Relaxed structures: Mo2S3Te

One point defect at a time was put into Mo2S3Te: S vacancy (site 2 of 3); S-on-Mo antisite (next to 3 S and 3 Te); O interstitial. The perfect cell has 24 atoms. Its lattice was held, and the atoms relaxed.

A neutral S vacancy (site 2 of 3) in Mo2S3Te (P3m1), 24-atom cell, spin-polarized, relaxed in PBE+D3(BJ) (VASP):
{"group": "P3m1", "cell": {"a": 6.462, "c": 12.466}, "sites": [["Mo", "1a", 0, 0, 0.2698], ["Mo", "1b", "1/3", "2/3", 0.7435], ["Mo", "3d", 0.3322, 0.1661, 0.7425], ["Mo", "3d", 0.5001, 0.0002, 0.2696], ["S", "1a", 0, 0, 0.8619], ["S", "1b", "1/3", "2/3", 0.3901], ["S", "3d", 0.0029, 0.5014, 0.6202], ["S", "3d", 0.3336, 0.1668, 0.3901], ["S", "3d", 0.503, 0.006, 0.866], ["Te", "1b", "1/3", "2/3", 0.1125], ["Te", "3d", 0.3331, 0.1665, 0.1124]]}

A neutral O interstitial in Mo2S3Te (P3m1), 24-atom cell, relaxed in PBE+D3(BJ) (VASP):
{"group": "P3m1", "cell": {"a": 6.462, "c": 12.466}, "sites": [["Mo", "1b", "1/3", "2/3", 0.2745], ["Mo", "1c", "2/3", "1/3", 0.7334], ["Mo", "3d", 0.1661, 0.3322, 0.7326], ["Mo", "3d", 0.315, 0.1575, 0.2781], ["O", "1c", "2/3", "1/3", 0.0004], ["S", "1b", "1/3", "2/3", 0.6107], ["S", "1b", "1/3", "2/3", 0.8569], ["S", "1c", "2/3", "1/3", 0.3935], ["S", "3d", 0.1694, 0.3389, 0.3989], ["S", "3d", 0.3286, 0.1643, 0.8547], ["S", "3d", 0.334, 0.167, 0.61], ["Te", "1c", "2/3", "1/3", 0.1468], ["Te", "3d", 0.1669, 0.3338, 0.1148]]}
